Relaxed structures: Pb4SnTe5

Films of Pb4SnTe5 were cut with (001), (100) or (110) faces. Each has the bulk's composition, and bare surfaces. Indices refer to the conventional cell of the ordered crystal (I4/mmm). On the cubic axes of the simpler crystal in which Sn and Pb aren't told apart, (001) is of the type {100}, (100) is of the type {110} and (110) is of the type {100}. The in-plane lattice was held at the bulk's, and all atoms relaxed.

Pb4SnTe5 (I4/mmm), relaxed in r2SCAN+rVV10:
{"group": "I4/mmm", "cell": {"a": 4.568, "c": 32.302}, "sites": [["Pb", "4e", 0, 0, 0.1994], ["Pb", "4e", 0, 0, 0.4003], ["Sn", "2a", 0, 0, 0], ["Te", "2b", 0, 0, 0.5], ["Te", "4e", 0, 0, 0.0983], ["Te", "4e", 0, 0, 0.2997]]}

The (001) surface of Pb4SnTe5 (I4/mmm), 16.0 Å film, relaxed in HSE06:
10
Lattice="4.5872 0 0 0 4.5872 0 0 0 25.853" pbc="T T F"
Te 0 0 6.452
Pb 2.294 2.294 6.642
Pb 0 0 9.592
Te 2.294 2.294 9.721
Te 0 0 12.927
Sn 2.294 2.294 12.927
Te 2.294 2.294 16.132
Pb 0 0 16.261
Pb 2.294 2.294 19.211
Te 0 0 19.401

The (001) surface of Pb4SnTe5 (I4/mmm), 16.0 Å film, relaxed in PBEsol:
10
Lattice="4.5352 0 0 0 4.5352 0 0 0 25.853" pbc="T T F"
Te 0 0 6.507
Pb 2.268 2.268 6.712
Pb 0 0 9.636
Te 2.268 2.268 9.776
Te 0 0 12.927
Sn 2.268 2.268 12.927
Te 2.268 2.268 16.077
Pb 0 0 16.217
Pb 2.268 2.268 19.141
Te 0 0 19.346

The (001) surface of Pb4SnTe5 (I4/mmm), 16.0 Å film, relaxed in r2SCAN:
10
Lattice="4.5994 0 0 0 4.5994 0 0 0 25.853" pbc="T T F"
Te 0 0 6.436
Pb 2.3 2.3 6.629
Pb 0 0 9.587
Te 2.3 2.3 9.717
Te 0 0 12.927
Sn 2.3 2.3 12.927
Te 2.3 2.3 16.136
Pb 0 0 16.266
Pb 2.3 2.3 19.224
Te 0 0 19.417

The (100) surface of Pb4SnTe5 (I4/mmm), 9.1 Å film, relaxed in HSE06:
40
Lattice="32.4403 0 0 0 4.5872 0 0 0 19.8028" pbc="T T F"
Te 6.508 2.294 6.294
Te 25.933 2.294 6.294
Te 0 2.294 6.425
Te 13.021 2.294 6.395
Te 19.42 2.294 6.395
Pb 3.278 2.294 6.643
Pb 29.162 2.294 6.643
Pb 9.783 2.294 6.729
Pb 22.657 2.294 6.729
Sn 16.22 2.294 6.795
Sn 0 0 8.346
Pb 6.478 0 8.315
Pb 25.962 0 8.315
Pb 12.977 0 8.41
Pb 19.463 0 8.41
Te 3.21 0 8.635
Te 29.23 0 8.635
Te 9.723 0 8.728
Te 16.22 0 8.722
Te 22.717 0 8.728
Te 0 2.294 11.081
Te 6.497 2.294 11.074
Te 25.943 2.294 11.074
Te 13.01 2.294 11.168
Te 19.43 2.294 11.168
Pb 3.243 2.294 11.393
Pb 29.198 2.294 11.393
Pb 9.742 2.294 11.488
Sn 16.22 2.294 11.457
Pb 22.698 2.294 11.488
Sn 0 0 13.008
Pb 6.437 0 13.074
Pb 26.003 0 13.074
Pb 12.942 0 13.16
Pb 19.498 0 13.16
Te 3.199 0 13.408
Te 16.22 0 13.378
Te 29.241 0 13.408
Te 9.712 0 13.508
Te 22.728 0 13.508

The (100) surface of Pb4SnTe5 (I4/mmm), 9.1 Å film, relaxed in PBEsol:
40
Lattice="32.0762 0 0 0 4.5352 0 0 0 19.8028" pbc="T T F"
Te 6.44 2.268 6.32
Te 25.636 2.268 6.32
Te 0 2.268 6.438
Te 12.885 2.268 6.408
Te 19.191 2.268 6.408
Pb 3.237 2.268 6.755
Pb 9.669 2.268 6.833
Pb 22.407 2.268 6.833
Pb 28.84 2.268 6.755
Sn 16.038 2.268 6.927
Sn 0 0 8.38
Pb 6.403 0 8.354
Pb 12.83 0 8.437
Pb 19.246 0 8.437
Pb 25.674 0 8.354
Te 3.169 0 8.763
Te 9.612 0 8.848
Te 22.464 0 8.848
Te 28.907 0 8.763
Te 16.038 0 8.876
Te 0 2.268 10.926
Te 6.426 2.268 10.955
Te 12.869 2.268 11.04
Te 19.207 2.268 11.04
Te 25.65 2.268 10.955
Pb 3.208 2.268 11.366
Pb 9.635 2.268 11.449
Sn 16.038 2.268 11.423
Pb 22.441 2.268 11.449
Pb 28.868 2.268 11.366
Sn 0 0 12.876
Pb 6.369 0 12.97
Pb 12.801 0 13.048
Pb 19.275 0 13.048
Pb 25.707 0 12.97
Te 3.153 0 13.395
Te 16.038 0 13.365
Te 28.923 0 13.395
Te 9.598 0 13.483
Te 22.478 0 13.483

The (110) surface of Pb4SnTe5 (I4/mmm), 9.6 Å film, relaxed in HSE06:
30
Lattice="6.4873 0 0 -3.2437 16.2201 0 0 0 19.4138" pbc="T T F"
Te 3.244 3.186 6.499
Te 0 6.498 6.494
Te 3.244 9.722 6.494
Te 0 13.034 6.499
Te 0 0 6.585
Pb 0 3.23 6.607
Pb 3.244 6.475 6.609
Pb 0 9.745 6.609
Pb 3.244 12.99 6.607
Sn 3.244 0 6.681
Sn 0 0 9.707
Te 3.244 0 9.707
Te 0 3.197 9.707
Pb 3.244 3.246 9.707
Pb 0 6.464 9.707
Te 3.244 6.499 9.707
Te 0 9.721 9.707
Pb 3.244 9.756 9.707
Pb 0 12.974 9.707
Te 3.244 13.023 9.707
Sn 3.244 0 12.733
Te 0 0 12.829
Pb 0 3.23 12.807
Pb 3.244 6.475 12.805
Pb 0 9.745 12.805
Pb 3.244 12.99 12.807
Te 3.244 3.186 12.914
Te 0 6.498 12.92
Te 3.244 9.722 12.92
Te 0 13.034 12.914

The (110) surface of Pb4SnTe5 (I4/mmm), 9.6 Å film, relaxed in PBEsol:
30
Lattice="6.4137 0 0 -3.2068 16.0381 0 0 0 19.4138" pbc="T T F"
Te 3.207 3.15 6.528
Te 0 6.427 6.526
Te 3.207 9.611 6.526
Te 0 12.888 6.528
Te 0 0 6.616
Pb 0 3.203 6.633
Pb 3.207 6.392 6.636
Pb 0 9.647 6.636
Pb 3.207 12.835 6.633
Sn 3.207 0 6.704
Sn 0 0 9.707
Te 3.207 0 9.707
Te 0 3.159 9.707
Pb 3.207 3.213 9.707
Pb 0 6.387 9.707
Te 3.207 6.43 9.707
Te 0 9.608 9.707
Pb 3.207 9.651 9.707
Pb 0 12.826 9.707
Te 3.207 12.879 9.707
Sn 3.207 0 12.71
Te 0 0 12.798
Pb 0 3.203 12.781
Pb 3.207 6.392 12.778
Pb 0 9.647 12.778
Pb 3.207 12.835 12.781
Te 3.207 3.15 12.886
Te 0 6.427 12.888
Te 3.207 9.611 12.888
Te 0 12.888 12.886

The (110) surface of Pb4SnTe5 (I4/mmm), 9.6 Å film, relaxed in r2SCAN:
30
Lattice="6.5045 0 0 -3.2523 16.2601 0 0 0 19.4138" pbc="T T F"
Te 3.252 3.194 6.491
Te 0 6.514 6.485
Te 3.252 9.747 6.485
Te 0 13.066 6.491
Te 0 0 6.581
Pb 0 3.239 6.599
Pb 3.252 6.489 6.601
Pb 0 9.771 6.601
Pb 3.252 13.021 6.599
Sn 3.252 0 6.676
Sn 0 0 9.707
Te 3.252 0 9.707
Te 0 3.205 9.707
Pb 3.252 3.255 9.707
Pb 0 6.479 9.707
Te 3.252 6.515 9.707
Te 0 9.745 9.707
Pb 3.252 9.781 9.707
Pb 0 13.005 9.707
Te 3.252 13.055 9.707
Sn 3.252 0 12.738
Te 0 0 12.833
Pb 0 3.239 12.814
Pb 3.252 6.489 12.813
Pb 0 9.771 12.813
Pb 3.252 13.021 12.814
Te 3.252 3.194 12.923
Te 0 6.514 12.928
Te 3.252 9.747 12.928
Te 0 13.066 12.923

The (110) surface of Pb4SnTe5 (I4/mmm), 9.6 Å film, relaxed in r2SCAN+rVV10:
30
Lattice="6.4604 0 0 -3.2302 16.1515 0 0 0 19.4138" pbc="T T F"
Te 3.23 3.173 6.507
Te 0 6.471 6.502
Te 3.23 9.68 6.502
Te 0 12.978 6.507
Te 0 0 6.597
Pb 0 3.22 6.612
Pb 3.23 6.443 6.615
Pb 0 9.708 6.615
Pb 3.23 12.931 6.612
Sn 3.23 0 6.686
Sn 0 0 9.707
Te 3.23 0 9.707
Te 0 3.184 9.707
Pb 3.23 3.234 9.707
Pb 0 6.435 9.707
Te 3.23 6.472 9.707
Te 0 9.679 9.707
Pb 3.23 9.717 9.707
Pb 0 12.917 9.707
Te 3.23 12.968 9.707
Sn 3.23 0 12.727
Te 0 0 12.816
Pb 0 3.22 12.802
Pb 3.23 6.443 12.799
Pb 0 9.708 12.799
Pb 3.23 12.931 12.802
Te 3.23 3.173 12.907
Te 0 6.471 12.912
Te 3.23 9.68 12.912
Te 0 12.978 12.907
